Relaxed structures: SnGeO4

In SnGeO4, one Sn atom in 4 was replaced by Al or Bi. All runs used one cell of 24 atoms, in which the atoms and the lattice relaxed.

Al substituting for Sn in SnGeO4 (Pmn21), 1 in 4, relaxed in PBE (GPAW):
24
Lattice="-3.0325 -0.0156 -4.598 3.0325 -0.0156 -4.598 0 -9.2576 -0.0315" pbc="T T T"
Sn -0.005 -8.109 -9.186
O 0.005 -4.859 -7.823
O 0.099 -0.366 -7.75
Sn -1.516 -1.285 -6.887
Al 1.516 -1.268 -6.879
O 0.002 -6.575 -6.081
O 0.092 -2.188 -5.981
O -1.516 -8.971 -5.578
O 1.516 -9.084 -5.529
O -1.516 -4.385 -5.532
O 1.516 -4.435 -5.496
Sn 0.005 -8.093 -4.588
Ge -0.006 -3.508 -4.638
O 1.516 -2.722 -3.766
O -1.516 -2.644 -3.772
O -1.516 -7.064 -3.668
O 1.516 -7.094 -3.64
O -0.005 -4.843 -3.225
O -0.099 -0.351 -3.152
Ge -1.516 -5.698 -2.327
Ge 1.516 -5.698 -2.327
O -0.002 -6.559 -1.483
O -0.092 -2.173 -1.383
Ge 0.006 -3.492 -0.04

Bi substituting for Sn in SnGeO4 (Pmn21), 1 in 4, spin-polarized, relaxed in PBE (GPAW):
24
Lattice="-3.1228 0.0015 -4.6663 3.1228 0.0015 -4.6663 0 -9.4621 0.0031" pbc="T T T"
Sn 0 -8.118 -9.321
O -0.091 -0.262 -7.95
O 0.001 -4.976 -7.916
Sn -1.561 -1.29 -6.974
O 0.003 -6.668 -6.165
O -0.07 -2.278 -5.964
O 1.561 -9.04 -5.585
O -1.561 -4.549 -5.589
O 1.561 -4.502 -5.6
O -1.561 -9.145 -5.532
Sn 0 -8.119 -4.654
Ge 0.003 -3.698 -4.668
Ge 3.12 -3.698 -4.668
O -1.561 -2.866 -3.851
O 1.561 -2.802 -3.837
O -1.561 -7.216 -3.664
O 1.561 -7.178 -3.673
O 0.091 -0.264 -3.284
O -0.001 -4.978 -3.249
Ge -1.561 -5.821 -2.339
Ge 1.561 -5.818 -2.34
Bi -1.561 -1.277 -2.333
O -0.003 -6.669 -1.499
O 0.07 -2.279 -1.298
